Orthorhombic Cr5Ge from first principles

This crystal was built from Cr5Si (Cmmm) by replacing Si by Ge.

The geometry is from r2SCAN (VASP, 500 eV cutoff) under symmetry constraints. Single-point runs followed with RPA@r2SCAN (VASP). Values from the machine-learned potential SevenNet-l3i5 follow a separate relaxation.

Computing times, on virtual CPUs of a shared Intel Xeon server
Method | k-points | One run
r2SCAN (VASP) | 11×11×10 | not given
r2SCAN (GPAW) | 11×11×10 | 7.6 min on 8 CPUs
HSE06 (VASP) | 6×6×6 | not given
RPA@r2SCAN (VASP) | n/a | not given
SevenNet-l3i5 | n/a | under 1 s on 1 CPU
One run is the wall time to compute the 6-atom cell from scratch, at fixed geometry with those k-points, plus any analysis of its bands, orbitals and charges, which differs between methods. The RPA's time for a cell covers about twenty starts of its program, on the primitive cell and several k-meshes, which count as one run.

The properties listed below are for a state with no moment on Cr. The RPA's numerical error is about 5 meV per atom in a crystal with a clear gap and 15 in one without, or at times three times that, so it doesn't resolve smaller differences. Its formation energies count from magnetic elements whose own energies can be 0.1 to 0.2 eV per atom off.

data_Cr5Ge
_symmetry_space_group_name_H-M 'Cmmm'
_symmetry_Int_Tables_number 65
_cell_length_a 3.997
_cell_length_b 8.634
_cell_length_c 4.032
_cell_angle_alpha 90
_cell_angle_beta 90
_cell_angle_gamma 90
loop_
_atom_site_label
_atom_site_fract_x
_atom_site_fract_y
_atom_site_fract_z
Ge1 0 0.5 0.5
Cr1 0 0 0
Cr2 0 0.3266 0
Cr3 0 0.1772 0.5

Property | Method and value
Formation energy (eV/atom) | r2SCAN gives 0.193, RPA@r2SCAN gives −0.020, SevenNet-l3i5 gives −0.021
Volume per atom (Å³) | r2SCAN gives 11.60, SevenNet-l3i5 gives 12.07
Bulk modulus (GPa) | SevenNet-l3i5 gives 197

It has no band gap in r2SCAN.

At 0 K, SevenNet-l3i5 finds no imaginary vibration in a supercell of 48 atoms. In r2SCAN it is unstable against its elements.